Orthorhombic La3Bi2Se from first principles

La3Bi2Se was built from La3Bi2Te (Immm) by replacing Te by Se.

How was it computed?
The geometry is from r2SCAN (500 eV cutoff) under symmetry constraints. Values from the hybrid HSE06, PBEsol and the machine-learned potential PET-OMAD-S follow a separate relaxation.

Computing times, on virtual CPUs of a shared Intel Xeon server
Method | k-points | One run
r2SCAN | 8×8×8 | 13 min on 4 CPUs
PBEsol | 8×8×8 | 7.1 min on 2 CPUs
r2SCAN+SOC | 8×8×8 | 4 min on 4 CPUs
HSE06 | 7×7×7 | 2.4 min on 8 CPUs
PET-OMAD-S | n/a | under 1 s on 1 CPU
One run is the wall time to compute the 6-atom cell from scratch, at fixed geometry with those k-points, plus any analysis of its bands, orbitals and charges, which differs between methods.

HSE06 tends to make a metal's bands too wide and its moments too large, so a GGA is often nearer to measurement. The density of states is a broadened average over interpolated bands, and can be 20% or more from the value at the Fermi level itself.

Where are the atoms?
The crystal is orthorhombic (Immm). Its primitive cell in fractional coordinates:
a, b, c = 4.583, 6.508, 7.936 Å; α, β, γ = 114.21°, 106.78°, 90°
Se 0 0.5 0
La 0 0 0
La 0.6587 0.6587 0.3174
La 0.3413 0.3413 0.6826
Bi 0.3304 0.8304 0.6608
Bi 0.6696 0.1696 0.3392

What does the calculation predict?
Property | r2SCAN | HSE06 | PBEsol | PET-OMAD-S
Formation energy (eV/atom) | −1.610 | −1.594 | −1.361 | −1.227
Volume per atom (Å³) | 34.13 | 33.68 | 32.61 | 32.82
Bulk modulus (GPa) | n/a | n/a | 59 | 51
Density of states at E_F (states/eV per atom) | 0.37 | 0.29 | 0.38 | n/a
Shear modulus (GPa) | n/a | n/a | 31 | 18
Debye temperature from elasticity (K) | n/a | n/a | 208 | 160
Highest phonon at Γ (cm⁻¹) | 138 | n/a | 146 | 154

It has no band gap in r2SCAN. It has none in HSE06 either.

What is known of its stability?
At 0 K, r2SCAN finds no imaginary vibration at the zone centre.